Relaxed structures: Mn2Fe

In Mn2Fe, every Mn atom was replaced by V or Co. Each began in the structure of Mn2Fe, and the atoms and the lattice relaxed within its symmetry.

Mn2Fe (C2/c), relaxed in PBEsol:
{"group": "C2/c", "cell": {"a": 7.361, "b": 4.232, "c": 4.609, "beta": 122.12}, "sites": [["Fe", "4e", 0, 0.4207, 0.75], ["Mn", "8f", 0.1647, 0.0824, 0.2391]]}

Mn2Fe (C2/c), relaxed in HSE06:
{"group": "C2/c", "cell": {"a": 7.458, "b": 4.142, "c": 4.639, "beta": 123.19}, "sites": [["Fe", "4e", 0, 0.4315, 0.75], ["Mn", "8f", 0.1624, 0.0696, 0.2199]]}

Mn2Fe (C2/c), relaxed in HSE03:
{"group": "C2/c", "cell": {"a": 7.459, "b": 4.148, "c": 4.641, "beta": 123.15}, "sites": [["Fe", "4e", 0, 0.4313, 0.75], ["Mn", "8f", 0.1626, 0.0698, 0.2208]]}

V2Fe (Fddd), relaxed in r2SCAN:
{"group": "Fddd", "origin": 2, "cell": {"a": 4.991, "b": 7.29, "c": 8.027}, "sites": [["Fe", "8b", 0.125, 0.125, 0.625], ["V", "16f", 0.125, 0.2992, 0.125]]}

V2Fe (Fddd), relaxed in HSE06:
{"group": "Fddd", "origin": 2, "cell": {"a": 5.039, "b": 7.219, "c": 7.903}, "sites": [["Fe", "8b", 0.125, 0.125, 0.625], ["V", "16f", 0.125, 0.3006, 0.125]]}

V2Fe (started in Fddd), relaxed in HSE03:
{"group": "C2/c", "cell": {"a": 7.229, "b": 5.036, "c": 5.357, "beta": 132.39}, "sites": [["Fe", "4e", 0, 0.3753, 0.75], ["V", "8f", 0.1753, 0.125, 0.2499]]}

Co2Fe (C2/c), spin-polarized, relaxed in PBEsol:
{"group": "C2/c", "cell": {"a": 7.325, "b": 4.307, "c": 4.762, "beta": 121.37}, "sites": [["Co", "8f", 0.1675, 0.0899, 0.252], ["Fe", "4e", 0, 0.4033, 0.75]]}

Co2Fe (C2/c), spin-polarized, relaxed in HSE06 (doubtful):
{"group": "C2/c", "cell": {"a": 7.779, "b": 4.356, "c": 4.838, "beta": 117.3}, "sites": [["Co", "8f", 0.167, 0.1169, 0.2518], ["Fe", "4e", 0, 0.3827, 0.75]]}

V2Fe (C2/c), held on the lattice of Mn2Fe, relaxed in PBEsol:
{"group": "C2/c", "cell": {"a": 7.361, "b": 4.232, "c": 4.609, "beta": 122.12}, "sites": [["Fe", "4e", 0, 0.4185, 0.75], ["V", "8f", 0.1619, 0.1272, 0.2176]]}

V2Fe (C2/c), held on the lattice of Mn2Fe, relaxed in r2SCAN:
{"group": "C2/c", "cell": {"a": 7.386, "b": 4.234, "c": 4.63, "beta": 122.16}, "sites": [["Fe", "4e", 0, 0.4377, 0.75], ["V", "8f", 0.1587, 0.1271, 0.1943]]}

V2Fe (C2/c), held on the lattice of Mn2Fe, relaxed in HSE06:
{"group": "C2/c", "cell": {"a": 7.458, "b": 4.142, "c": 4.639, "beta": 123.18}, "sites": [["Fe", "4e", 0, 0.4588, 0.75], ["V", "8f", 0.1558, 0.1248, 0.1784]]}

V2Fe (C2/c), held on the lattice of Mn2Fe, relaxed in HSE03:
{"group": "C2/c", "cell": {"a": 7.46, "b": 4.147, "c": 4.641, "beta": 123.16}, "sites": [["Fe", "4e", 0, 0.4573, 0.75], ["V", "8f", 0.1561, 0.1247, 0.1794]]}
